Relaxed structures: CF4

In CF4, every C atom was replaced by Si or Ge. Each began in the structure of CF4, and the atoms and the lattice relaxed within its symmetry.

SiF4 (C2/c), relaxed in LDA (VASP):
{"group": "C2/c", "cell": {"a": 8.5, "b": 4.075, "c": 7.855, "beta": 117.0}, "sites": [["F", "8f", 0.1181, 0.0177, 0.4239], ["F", "8f", 0.1195, 0.4663, 0.1941], ["Si", "4e", 0, 0.2422, 0.25]]}

GeF4 (C2/c), relaxed in LDA (VASP):
{"group": "C2/c", "cell": {"a": 8.63, "b": 4.114, "c": 7.867, "beta": 116.96}, "sites": [["F", "8f", 0.1253, 0.4931, 0.1885], ["F", "8f", 0.1254, 0.0073, 0.4363], ["Ge", "4e", 0, 0.2502, 0.25]]}
